Computed properties of AgInSO (I212121)

This crystal was built from AgAlS2 (I-42d) by replacing 50% of the S by O in an ordered pattern, then replacing Al by In.

Structure relaxed by PBEsol in the program VASP. Also run on that structure: TASK (VASP). Relaxed separately: the machine-learned potential MACE-MPA-0.

Computing times, on virtual CPUs of a shared Intel Xeon server
Method | k-points | One run
PBEsol (VASP) | 10×10×10 | 1.9 min on 8 CPUs
r2SCAN (VASP) | 10×10×10 | 5.2 min on 8 CPUs
TASK (VASP) | 10×10×10 | 25 min on 8 CPUs
HSE06 (VASP) | 6×6×6 | 3.1 h on 16 CPUs
MACE-MPA-0 | n/a | under 1 s on 1 CPU
One run is the wall time to compute the 8-atom cell from scratch, at fixed geometry with those k-points, plus any analysis of its bands, orbitals and charges, which differs between methods.

The formation energy's elemental references include the S8 molecule. TASK is a meta-GGA for band gaps, whose exchange depends strongly on the kinetic energy density, with LDA correlation. The density of states is a broadened average over interpolated bands, and can be 20% or more from the value at the Fermi level itself.

The crystal is orthorhombic (I212121). Its primitive cell in extended XYZ format, in Å:
8
Lattice="-2.9298 2.5445 5.1297 2.9298 -2.5445 5.1297 2.9298 2.5445 -5.1297" pbc="T T T"
In 2.93 0 2.495
In 0 0 5.2
S 1.465 1.419 3.847
S 1.465 1.126 -1.282
O 4.041 1.272 1.282
O -1.112 1.272 6.412
Ag 0 2.544 2.102
Ag 0 0 0.463

Band gap (eV): PBEsol gives 0.00, TASK gives 0.47
Formation energy (eV/atom): PBEsol gives −0.632
Volume per atom (Å³): PBEsol gives 19.12, MACE-MPA-0 gives 20.33
Bulk modulus (GPa): MACE-MPA-0 gives 43
Density of states at E_F (states/eV per atom): PBEsol gives 0.06

It has no band gap in PBEsol, and the states at the Fermi level are mainly Ag d and S p.

At 0 K, MACE-MPA-0 finds a vibration that is very soft or unstable.